Na6PbWO8 (P2)

Na6PbWO8 was built from Na6SnWO8 (P2; itself made from Li3SbO4 by substitution) by replacing Sn by Pb.

The DFT code relaxed the cell in PBEsol, with the DFT code's soft PAW datasets, plane waves to 420 eV, Gaussian smearing of 0.02 eV. That geometry also served for the hybrid HSE06 and r2SCAN. A copy was also relaxed with the machine-learned potential PET-OMat-S.

Computing times, on virtual CPUs of a shared Intel Xeon (Granite Rapids) server
Method | k-points | One run
PBEsol | 5×4×5 | 3.2 min on 1 CPU
r2SCAN | 5×4×5 | 3.5 min on 1 CPU
HSE06 | 3×2×3 | 7.1 min on 1 CPU
PET-OMat-S | n/a | under 1 s on 1 CPU
One run is the wall time to compute the 16-atom cell from scratch, at fixed geometry with those k-points, plus any analysis of its bands, orbitals and charges, which differs between methods.

Spin-orbit coupling is left out of the properties listed below, though the crystal holds Pb and W.

The crystal is monoclinic (P2). Its primitive cell in extended XYZ format, in Å:
16
Lattice="0 -5.5595 0.0114 6.6519 0 0 0 1.9623 5.4542" pbc="T T T"
O 0.731 0.366 4.369
O 4.254 -0.033 4.116
O 2.182 -2.906 4.285
O 2.182 -0.691 1.181
O 6.093 -0.901 1.102
O 6.093 -2.696 4.363
O 4.254 -3.564 1.349
O 0.731 -3.963 1.096
Na 2.621 0.981 2.727
Na 4.168 -1.799 2.733
Na 4.171 0 0
Na 2.512 -2.78 0.006
Na 0.823 -1.799 2.733
Na 5.791 0.981 2.727
Pb 5.671 -2.78 0.006
W 0.94 0 0

Na has 6 O at 2.24 to 2.75 Å; Pb has 6 O at 2.10 to 2.35 Å; W has 6 O at 1.85 to 2.07 Å.

At 0 K, PET-OMat-S finds no imaginary vibration at the zone centre.

Property | Method and value
Band gap (eV) | PBEsol gives 1.83, HSE06 gives 3.23, r2SCAN gives 2.25
Formation energy (eV/atom) | PBEsol gives −1.736
Volume per atom (Å³) | PBEsol gives 12.62, PET-OMat-S gives 13.19
Bulk modulus (GPa) | PET-OMat-S gives 61
Harmonic-mean electron mass (m_e) | PBEsol gives 0.626

In PBEsol the gap is direct; the valence edge is mainly O p.